Relaxed structures: TiGaAl

One point defect at a time was put into TiGaAl: Ti-on-Al antisite (next to 2 Al, 6 Ga and 4 Ti); Ti vacancy (next to 6 Al, 4 Ga and 2 Ti). The perfect cell has 24 atoms. Its lattice was held, and the atoms relaxed.

A neutral Ti-on-Al antisite (next to 2 Al, 6 Ga and 4 Ti) in TiGaAl (I41md), 24-atom cell, relaxed in PBEsol (VASP):
24
Lattice="3.8969 3.8969 0 3.8969 -3.8969 0 -1.9484 -1.9484 -12.0578" pbc="T T T"
Ga 0.002 0.001 -12.04
Ga 3.895 -0.001 -12.04
Ti 0 -1.948 -10.205
Ti 3.897 -1.948 -10.207
Al 1.948 0 -9.957
Al 1.948 -3.897 -9.941
Ga 0.056 0.001 -8.108
Ga 3.841 -0.001 -8.108
Ti 1.947 -1.965 -7.929
Ti 5.846 -1.932 -7.929
Al 1.948 -3.897 -6.028
Ga 3.897 -1.948 -5.985
Ti 1.948 0 -6.019
Ga 3.897 1.948 -5.984
Ti 1.949 -1.997 -4.103
Ti 5.844 -1.9 -4.103
Al 0.032 -0.001 -3.978
Al 3.865 0.001 -3.978
Ga 3.897 -1.948 -2.127
Ga 3.897 1.948 -2.128
Ti 1.948 0 -1.883
Ti 5.845 0 -1.893
Al 0 0 -0.011
Al 3.897 0 -0.011
